Tetragonal Cu2InCoSe4 from first principles

This crystal was modelled from Cu2InMnSe4 (I-42m) by replacing Mn by Co.

We optimised the atoms and lattice with plane-wave r2SCAN in our DFT code, keeping the symmetry. For comparison we relaxed it with the hybrid HSE06 (our DFT code) and PBEsol (our DFT code).

Computing times, on virtual CPUs of a shared AMD EPYC server
Method | k-points | One run
r2SCAN (our DFT code) | 8×8×8 | 2.7 min on 2 CPUs
PBEsol (our DFT code) | 8×8×8 | 3 min on 1 CPU
OFR2 (VASP) | 8×8×8 | not given
r2SCAN+rVV10 (our DFT code) | 8×8×8 | 1.8 min on 2 CPUs
HSE06 (our DFT code) | 7×7×7 | 95 s on 16 CPUs
HSE12 (our DFT code) | 7×7×7 | 2.5 min on 16 CPUs
PBEsol+DMFT (w2dynamics) | 6×6×6 | not given
One run is the wall time to compute the 8-atom cell from scratch, at fixed geometry with those k-points, plus any analysis of its bands, orbitals and charges, which differs between methods. DMFT's k-points and times are for primitive cells, which can have fewer atoms, and one run covers its bands and all the iterations of its loop.

r2SCAN tends to overstate a metal's moments. HSE06 tends to make a metal's bands too wide and its moments too large, so a GGA is often nearer to measurement. The density of states is a broadened average over interpolated bands, and can be 20% or more from the value at the Fermi level itself. Bulk Cu2InCoSe4 was computed with parallel spins. At its relaxed geometry under PBEsol, the lower of two antiparallel starts ends within 15 meV per magnetic atom, so the true order is left open. That test may not hold for r2SCAN, which finds much larger moments.

The crystal is tetragonal (I-42m). Its primitive cell in extended XYZ format, in Å:
8
Lattice="-2.8202 2.8202 5.6406 2.8202 -2.8202 5.6406 2.8202 2.8202 -5.6406" pbc="T T T"
Co 0 0 0
Cu 2.82 0 2.82
Cu 0 2.82 2.82
Se -1.513 1.513 7.133
Se 1.513 1.513 4.148
Se 1.513 -1.513 7.133
Se 1.307 1.307 -1.492
In 0 0 5.641

Property | Method and value
Formation energy (eV/atom) | r2SCAN gives −0.415, HSE06 gives −0.509, PBEsol gives −0.236
Spin moment per atom (μB) | r2SCAN gives 0.28, HSE06 gives 0.25, PBEsol gives 0.29
Volume per atom (Å³) | r2SCAN gives 22.43, HSE06 gives 23.10, PBEsol gives 21.55
Bulk modulus (GPa) | PBEsol gives 72
Density of states at E_F (states/eV per atom) | r2SCAN gives 0.47, HSE06 gives 0.26, PBEsol gives 0.48
Shear modulus (GPa) | PBEsol gives 20

It has no band gap in r2SCAN. It has none in HSE06 or HSE12 either. Dynamical mean-field theory (PBEsol+DMFT in w2dynamics; U = 7.3 eV and J = 0.88 eV on Co d; a static U of 3 eV on Se p) describes the paramagnet at 600 K. Such results depend on U and J, and some true Mott insulators stay metals. The paramagnet is a bad metal, in which d electrons of Co scatter too strongly to form quasiparticles, so it has no mass enhancement. It has unscreened d moments of up to 1.9 μB.

At 0 K, r2SCAN finds no imaginary vibration at the zone centre.